Crystal record: TlAlO2 (P63/mmc)

This crystal was derived from InAlO2 (P63/mmc; itself made from CuGaO2 by substitution) by replacing In by Tl.

Structure relaxed by r2SCAN in the program VASP. Relaxed separately: the machine-learned potential PET-OMAD-S, LAK (VASP) and LDA (Quantum ESPRESSO).

Computing times, on virtual CPUs of a shared Intel Xeon server
Method | k-points | One run
r2SCAN (VASP) | 14×14×3 | not given
LDA (Quantum ESPRESSO) | 14×14×3 | 2.5 min on 2 CPUs
MS0 (VASP) | 14×14×3 | not given
LAK (VASP) | 14×14×3 | not given
HSE06 (VASP) | 14×14×4 | not given
PET-OMAD-S | n/a | under 1 s on 1 CPU
One run is the wall time to compute the 8-atom cell from scratch, at fixed geometry with those k-points, plus any analysis of its bands, orbitals and charges, which differs between methods. HSE06 (VASP) takes its exact exchange from every second k-point along each axis.

The density of states is a broadened average over interpolated bands, and can be 20% or more from the value at the Fermi level itself.

The crystal is hexagonal (P63/mmc). Its primitive cell in POSCAR format:
TlAlO2
1.0
2.9397 0 0
-1.4698 2.5458 0
0 0 13.3951
O Al Tl
4 2 2
Direct
0.3333 0.6667 0.4296
0.6667 0.3333 0.9296
0.3333 0.6667 0.0704
0.6667 0.3333 0.5704
0 0 0
0 0 0.5
0.6667 0.3333 0.75
0.3333 0.6667 0.25

Method | Formation energy (eV/atom) | Volume per atom (Å³) | Density of states at E_F (states/eV per atom) | Highest phonon at Γ (cm⁻¹)
r2SCAN | −2.149 | 12.53 | 0.09 | n/a
PET-OMAD-S | n/a | 12.61 | n/a | 600
LAK | −2.066 | 13.04 | 0.10 | n/a
LDA | −2.239 | 12.17 | 0.09 | n/a

It has no band gap in r2SCAN, and the states at the Fermi level are mainly Tl s and O p. It has none in HSE06 either. Local-orbital vdW-DF2 in the program SIESTA disagrees on the volume per atom, giving 14.35 Å³.

At 0 K, PBEsol in the program VASP finds a vibration that is very soft or unstable.